Relaxed structures: VOF

In VOF, every V atom was replaced by Ti, Fe or As. Each began in the structure of VOF, and the atoms and the lattice relaxed within its symmetry.

VOF (P41212), spin-polarized, relaxed in r2SCAN:
{"group": "P4_12_12", "cell": {"a": 4.629, "c": 6.106}, "sites": [["F", "4a", 0.2091, 0.7909, 0.75], ["O", "4a", 0.1825, 0.8175, 0.25], ["V", "4a", 0.0306, 0.0306, 0]]}

VOF (P41212), spin-polarized, relaxed in PBEsol:
{"group": "P4_12_12", "cell": {"a": 4.602, "c": 6.068}, "sites": [["F", "4a", 0.2063, 0.7937, 0.75], ["O", "4a", 0.1848, 0.8152, 0.25], ["V", "4a", 0.0328, 0.0328, 0]]}

TiOF (P41212), spin-polarized, relaxed in r2SCAN:
{"group": "P4_12_12", "cell": {"a": 4.835, "c": 5.884}, "sites": [["F", "4a", 0.2123, 0.7877, 0.75], ["O", "4a", 0.1961, 0.8039, 0.25], ["Ti", "4a", 0.0314, 0.0314, 0]]}

TiOF (P41212), spin-polarized, relaxed in PBEsol:
{"group": "P4_12_12", "cell": {"a": 4.836, "c": 5.801}, "sites": [["F", "4a", 0.2115, 0.7885, 0.75], ["O", "4a", 0.1967, 0.8033, 0.25], ["Ti", "4a", 0.0316, 0.0316, 0]]}

FeOF (P41212), spin-polarized, not the ground state, relaxed in r2SCAN:
{"group": "P4_12_12", "cell": {"a": 4.794, "c": 5.955}, "sites": [["F", "4a", 0.2003, 0.7997, 0.75], ["Fe", "4a", 0.0429, 0.0429, 0], ["O", "4a", 0.1784, 0.8216, 0.25]]}

FeOF (P41212), spin-polarized, not the ground state, relaxed in PBEsol (doubtful):
{"group": "P4_12_12", "cell": {"a": 4.57, "c": 5.809}, "sites": [["F", "4a", 0.2272, 0.7728, 0.75], ["Fe", "4a", 0.0306, 0.0306, 0], ["O", "4a", 0.1871, 0.8129, 0.25]]}

AsOF (P41212), unstable to distortion according to a learned potential, relaxed in r2SCAN:
{"group": "P4_12_12", "cell": {"a": 5.053, "c": 6.969}, "sites": [["As", "4a", 0.0397, 0.0397, 0], ["F", "4a", 0.1614, 0.8386, 0.75], ["O", "4a", 0.2249, 0.7751, 0.25]]}

AsOF (P41212), unstable to distortion according to a learned potential, relaxed in PBEsol:
{"group": "P4_12_12", "cell": {"a": 5.036, "c": 6.801}, "sites": [["As", "4a", 0.0412, 0.0412, 0], ["F", "4a", 0.1711, 0.8289, 0.75], ["O", "4a", 0.2177, 0.7823, 0.25]]}

TiOF (P41212), held on the lattice of VOF, spin-polarized, relaxed in r2SCAN:
{"group": "P4_12_12", "cell": {"a": 4.629, "c": 6.106}, "sites": [["F", "4a", 0.2092, 0.7908, 0.75], ["O", "4a", 0.1889, 0.8111, 0.25], ["Ti", "4a", 0.0349, 0.0349, 0]]}

TiOF (P41212), held on the lattice of VOF, spin-polarized, relaxed in PBEsol:
{"group": "P4_12_12", "cell": {"a": 4.602, "c": 6.067}, "sites": [["F", "4a", 0.2091, 0.7909, 0.75], ["O", "4a", 0.1905, 0.8095, 0.25], ["Ti", "4a", 0.0276, 0.0276, 0]]}
